BaV2O4 (Pca21)

The starting structure is that of SrNb2O4 (Pbcm), with Nb replaced by V, and Sr replaced by Ba.

Method
VASP relaxed the atoms and the lattice in PBE+U, with PBE PAW potentials (O, V_pv, Ba_sv_GW), a 520 eV cutoff, Gaussian smearing of 0.05 eV, U = 3.25 eV on V d and 5×2×4 k-points along the computed cell's own vectors. r2SCAN was run once at that geometry, with no U, from the same starting spins. The spins are collinear and spin–orbit coupling is left out, so no moment has an orbital part. An atom's moment is the part within a sphere round it, so the atoms' moments needn't add up to the cell's. In a test, such moments on V to Ni lay typically 0.2 to 0.4 μB from measured ordered moments. In a test, a search of spin orders like the one below ended with antiparallel spins for three in four known antiferromagnets, and with parallel ones for seven in eight ferromagnets.

Computing times, on virtual CPUs of a shared Intel Xeon server
Method | k-points | Work | Runs | Total CPU time
PBE+U (VASP) | 5×2×4 | 1 cell of 28 atoms, relaxed | 8 | 24 h
r2SCAN (VASP) | 5×2×4 | 1 cell of 28 atoms, fixed geometry | 1 | 2.5 h
A total includes any relaxation, mostly from another method's geometry, and further runs for band edges, spin states, other properties or references, whose cells and meshes can differ.

The relaxed crystal lies within 0.1 Å of the higher symmetry Pbcm. In a test of crystals so near a higher symmetry, about one in twenty had stopped over 1 meV per atom short of its minimum. The PBE+U formation energy is against the pure elements, each relaxed by the same method but with no U on V. It includes the fitted corrections of Wang et al. (2021) that the Materials Project uses: −0.687 eV for each O and −1.700 eV for each V. In a test on known compounds, such values lay typically 0.05 eV per atom from measured enthalpies, and over 0.18 in one case of ten. It doesn't show whether the crystal is stable against other compounds.

Structure
The crystal is orthorhombic (Pca21). Its 28-atom cell in JSON:
{"lattice_angstrom": [[5.1225, 0.0, 0.0], [0.0, 12.918, 0.0], [0.0, 0.0, 5.8389]], "species": ["O", "O", "O", "O", "O", "O", "O", "O", "O", "O", "O", "O", "O", "O", "O", "O", "V", "V", "V", "V", "V", "V", "V", "V", "Ba", "Ba", "Ba", "Ba"], "fractional": [[0.0214, 0.346, 0.2486], [0.0214, 0.154, 0.7486], [0.0094, 0.1601, 0.2487], [0.0094, 0.3399, 0.7487], [0.4855, 0.8443, 0.5037], [0.4862, 0.8445, 0.998], [0.4855, 0.6557, 0.0037], [0.4862, 0.6555, 0.498], [0.5145, 0.3443, 0.5037], [0.5145, 0.1557, 0.0037], [0.5138, 0.1555, 0.498], [0.5138, 0.3445, 0.998], [0.9906, 0.8399, 0.7487], [0.9906, 0.6601, 0.2487], [0.9786, 0.846, 0.2486], [0.9786, 0.654, 0.7486], [0.1579, 0.75, 0.9974], [0.1579, 0.75, 0.4974], [0.339, 0.2538, 0.2514], [0.339, 0.2462, 0.7514], [0.661, 0.7538, 0.2514], [0.661, 0.7462, 0.7514], [0.8421, 0.25, 0.9974], [0.8421, 0.25, 0.4974], [0.2883, 0.9977, 0.2522], [0.2883, 0.5023, 0.7522], [0.7117, 0.4977, 0.2522], [0.7117, 0.0023, 0.7522]]}

Spin moments in μB, in the same order of atoms:
PBE+U: −0.03 0.03 −0.03 0.03 0.02 −0.03 −0.02 0.03 −0.02 0.02 −0.03 0.03 −0.03 0.03 0.03 −0.03 1.67 −1.67 1.67 −1.67 −1.67 1.67 −1.67 1.67 0.00 0.00 0.00 0.00
r2SCAN: −0.02 0.02 −0.02 0.02 0.01 −0.02 −0.01 0.02 −0.01 0.01 −0.02 0.02 −0.02 0.02 0.02 −0.02 1.25 −1.25 1.25 −1.25 −1.25 1.25 −1.25 1.25 0.00 0.00 0.00 0.00

Results
Net spin moment of the 28-atom cell: PBE+U gives 0.00 μB, r2SCAN gives 0.00 μB
Formation energy: PBE+U gives −2.549 eV/atom
Volume: PBE+U gives 13.80 Å³ per atom

In PBE+U the state given has antiparallel spins that cancel, and a gap at the computed k-points. Its spins started with sizes of 3 μB on V. The crystal was first relaxed from a start with parallel spins, and two other patterns of signs were then tried at that geometry. The lower lay 203 meV per atom of V below the first state, so it was relaxed in its turn and is the one given. The first had parallel spins, with a net moment of 16.00 μB for this cell. An order that wasn't tried may lie lower. The relaxation kept the symmetry of the atoms and their starting spins. Any distortions of under 0.02 Å were then averaged out. The crystal started in the space group Pbcm and ended in Pca21. That change may belong to this one state at 0 K, and need not be seen in a sample.